Relaxed structures: Pt2Si

In Pt2Si, one Pt atom in 16 was replaced by Cu, Pd or Au. All runs used one cell of 24 atoms, in which the atoms and the lattice relaxed.

Cu substituting for Pt in Pt2Si (I4/mmm), 1 in 16, relaxed in PBEsol (Quantum ESPRESSO):
{"group": "I-4m2", "cell": {"a": 7.8, "c": 11.971}, "sites": [["Cu", "2d", 0, 0.5, 0.75], ["Pt", "2a", 0, 0, 0], ["Pt", "2b", 0, 0, 0.5], ["Pt", "2c", 0, 0.5, 0.25], ["Pt", "4e", 0, 0, 0.2491], ["Pt", "4f", 0, 0.5, 0.0016], ["Pt", "8g", 0.2491, 0.2491, 0.5], ["Pt", "8h", 0.2443, 0.2557, 0.75], ["Si", "8i", 0, 0.2485, 0.3736], ["Si", "8i", 0, 0.2514, 0.8769]]}

Pd substituting for Pt in Pt2Si (I4/mmm), 1 in 16, relaxed in PBEsol (Quantum ESPRESSO):
{"group": "I-4m2", "cell": {"a": 7.853, "c": 11.854}, "sites": [["Pd", "2d", 0, 0.5, 0.75], ["Pt", "2a", 0, 0, 0], ["Pt", "2b", 0, 0, 0.5], ["Pt", "2c", 0, 0.5, 0.25], ["Pt", "4e", 0, 0, 0.2506], ["Pt", "4f", 0, 0.5, 0.5006], ["Pt", "8g", 0.2498, 0.2498, 0.5], ["Pt", "8h", 0.2495, 0.2505, 0.75], ["Si", "8i", 0, 0.2492, 0.8751], ["Si", "8i", 0, 0.2504, 0.3749]]}

Au substituting for Pt in Pt2Si (I4/mmm), 1 in 16, relaxed in PBEsol (Quantum ESPRESSO):
{"group": "I-4m2", "cell": {"a": 7.82, "c": 12.079}, "sites": [["Au", "2d", 0, 0.5, 0.75], ["Pt", "2a", 0, 0, 0], ["Pt", "2b", 0, 0, 0.5], ["Pt", "2c", 0, 0.5, 0.25], ["Pt", "4e", 0, 0, 0.2516], ["Pt", "4f", 0, 0.5, 0.0004], ["Pt", "8g", 0.2495, 0.2495, 0.5], ["Pt", "8h", 0.2494, 0.2506, 0.75], ["Si", "8i", 0, 0.2438, 0.8777], ["Si", "8i", 0, 0.2502, 0.3751]]}
